Monoclinic Cs2PbBr4 from first principles

The starting structure is a calculated one from the Alexandria database (agm003440380).

Method
We optimised the atoms and lattice with plane-wave r2SCAN in our DFT code, keeping the symmetry. We then ran the hybrid HSE06 (VASP) on the result. For comparison we relaxed it with PBEsol (our DFT code) and the machine-learned potential PET-OMat-S.

Computing times, on virtual CPUs of a shared Intel Xeon server
Method | k-points | One run
r2SCAN (our DFT code) | 6×6×3 | 3.1 min on 1 CPU
PBEsol (our DFT code) | 6×6×3 | 1.7 min on 1 CPU
r2SCAN+rVV10 (our DFT code) | 6×6×3 | 97 s on 1 CPU
DD-RSH-CAM (VASP) | 3×3×2 | not given
HSE06 (VASP) | 3×3×2 | not given
PET-OMat-S | n/a | under 1 s on 1 CPU
One run is the wall time to compute the 7-atom cell from scratch, at fixed geometry with those k-points, plus any analysis of its bands, orbitals and charges, which differs between methods. One run of DD-RSH-CAM (VASP) leaves out the run for its permittivity.

Spin-orbit coupling is left out of the properties listed below, though the crystal holds Pb. The formation energy's elemental references include the Br2 molecule.

Structure
{"space_group": "C2/m (No. 12)", "abc_angstrom": [14.006, 4.632, 9.603], "angles": [90, 114.75, 90], "sites": [["Br", "4i", 0.0614, 0, 0.3418], ["Br", "4i", 0.6551, 0, 0.0519], ["Cs", "4i", 0.342, 0, 0.3292], ["Pb", "2a", 0, 0, 0]]}

Pb has 6 Br at 3.03 to 3.07 Å.

Properties
Band gap (eV): r2SCAN gives 3.25, HSE06 gives 3.72, PBEsol gives 2.74
Formation energy (eV/atom): r2SCAN gives −1.752, PBEsol gives −1.558, PET-OMat-S gives −1.578
Volume per atom (Å³): r2SCAN gives 40.41, PBEsol gives 38.52, PET-OMat-S gives 42.43
Mean static permittivity: r2SCAN gives 12.5, PBEsol gives 11.7
Bulk modulus (GPa): PBEsol gives 16, PET-OMat-S gives 10
Long-wavelength refractive index: r2SCAN gives 1.83, PBEsol gives 1.94

In r2SCAN the gap is indirect; the valence edge is mainly Br p; the conduction edge is mainly Pb p. The hybrid DD-RSH-CAM in the program VASP disagrees on the band gap, giving 4.96 eV.

Stability
At 0 K, r2SCAN finds no imaginary vibration at the zone centre, though PET-OMat-S finds a vibration that is very soft or unstable.